Trigonal Ti5VC3 from first principles

Ti5VC3 was modelled from Nb2C (P-3m1) by replacing 83.3% of the Nb by Ti in an ordered pattern, then replacing Nb by V.

Our DFT code relaxed the cell in r2SCAN, with our DFT code's soft PAW datasets, plane waves to 500 eV, Gaussian smearing of 0.1 eV. A copy was also relaxed with the hybrid HSE06 (our DFT code) and PBEsol (our DFT code).

Computing times, on virtual CPUs of a shared AMD EPYC server
Method | k-points | One run
r2SCAN (our DFT code) | 7×7×7 | 54 s on 1 CPU
PBEsol (our DFT code) | 7×7×7 | 34 s on 1 CPU
TPSS (VASP) | 7×7×7 | not given
HSEsol (our DFT code) | 7×7×7 | 2 min on 6 CPUs
HSE06 (our DFT code) | 7×7×7 | 2 min on 6 CPUs
RPA@r2SCAN (VASP) | n/a | not given
One run is the wall time to compute the 9-atom cell from scratch, at fixed geometry with those k-points, plus any analysis of its bands, orbitals and charges, which differs between methods. The RPA's time for a cell covers about twenty starts of its program, on the primitive cell and several k-meshes, which count as one run.

The formation energy's elemental references include diamond-cubic C. HSE06 tends to make a metal's bands too wide and its moments too large, so a GGA is often nearer to measurement. The density of states is a broadened average over interpolated bands, and can be 20% or more from the value at the Fermi level itself.

data_Ti5VC3
_symmetry_space_group_name_H-M 'P31m'
_symmetry_Int_Tables_number 157
_cell_length_a 5.244
_cell_length_b 5.244
_cell_length_c 4.83
_cell_angle_alpha 90
_cell_angle_beta 90
_cell_angle_gamma 120
loop_
_atom_site_label
_atom_site_fract_x
_atom_site_fract_y
_atom_site_fract_z
C1 0 0.6718 0.0041
Ti1 0.3333 0.6667 0.2439
V1 0 0 0.227
Ti2 0 0.3319 0.7576

At 0 K, r2SCAN finds no imaginary vibration at the zone centre, though PBEsol finds it unstable against strain. The RPA's numerical error is about 5 meV per atom in a crystal with a clear gap and 15 in one without, or at times three times that, so it doesn't resolve smaller differences. In RPA@r2SCAN (VASP), at the r2SCAN geometry, this crystal's formation energy from the elements is −0.597 eV/atom.

Property | Method and value
Formation energy (eV/atom) | r2SCAN gives −0.702, HSE06 gives −0.709, PBEsol gives −0.628
Volume per atom (Å³) | r2SCAN gives 12.78, HSE06 gives 12.60, PBEsol gives 12.44
Density of states at E_F (states/eV per atom) | r2SCAN gives 0.96, HSE06 gives 0.63, PBEsol gives 1.01
Highest phonon at Γ (cm⁻¹) | r2SCAN gives 661, HSE06 gives 684, PBEsol gives 670

It has no band gap in r2SCAN, and the states at the Fermi level are mainly Ti d. It has none in HSEsol or HSE06 either. The tight-binding model GFN1-xTB has no result, as it failed a test of convergence.